Crystal record: LaScPt2Ge2 (P-3m1)

The starting structure is a calculated one from the Alexandria database (agm004751482).

We optimised the atoms and lattice with plane-wave r2SCAN in VASP, keeping the symmetry. We then ran BEEF-vdW (VASP) on the result. For comparison we relaxed it with PBEsol (VASP) and the machine-learned potential PET-OMAD-S.

Computing times, on virtual CPUs of a shared Intel Xeon server
Method | k-points | One run
r2SCAN (VASP) | 10×10×6 | not given
r2SCAN (GPAW) | 10×10×6 | 3.8 min on 8 CPUs
PBEsol (VASP) | 10×10×6 | not given
BEEF-vdW (VASP) | 10×10×6 | not given
PET-OMAD-S | n/a | under 1 s on 1 CPU
One run is the wall time to compute the 6-atom cell from scratch, at fixed geometry with those k-points, plus any analysis of its bands, orbitals and charges, which differs between methods.

BEEF-vdW is a GGA with nonlocal correlation for dispersion forces, fitted with surface chemistry in mind. The density of states is a broadened average over interpolated bands, and can be 20% or more from the value at the Fermi level itself.

The crystal is trigonal, P-3m1 (No. 164), with a = 4.384 Å, c = 7.171 Å. Its sites are Sc 1b (0, 0, 1/2); Ge 2d (2/3, 1/3, 0.293); La 1a (0, 0, 0); Pt 2d (1/3, 2/3, 0.308).

At 0 K, PBEsol finds no imaginary vibration at the zone centre.

Property | Method and value
Formation energy (eV/atom) | r2SCAN gives −1.214, PBEsol gives −1.131, PET-OMAD-S gives −1.135
Volume per atom (Å³) | r2SCAN gives 19.89, PBEsol gives 19.36, PET-OMAD-S gives 19.36
Bulk modulus (GPa) | PBEsol gives 124, PET-OMAD-S gives 117
Density of states at E_F (states/eV per atom) | r2SCAN gives 0.33, PBEsol gives 0.39, BEEF-vdW gives 0.40
Shear modulus (GPa) | PBEsol gives 57, PET-OMAD-S gives 49
Debye temperature from elasticity (K) | PBEsol gives 291, PET-OMAD-S gives 270
Highest phonon at Γ (cm⁻¹) | PBEsol gives 239, PET-OMAD-S gives 231

It has no band gap in r2SCAN.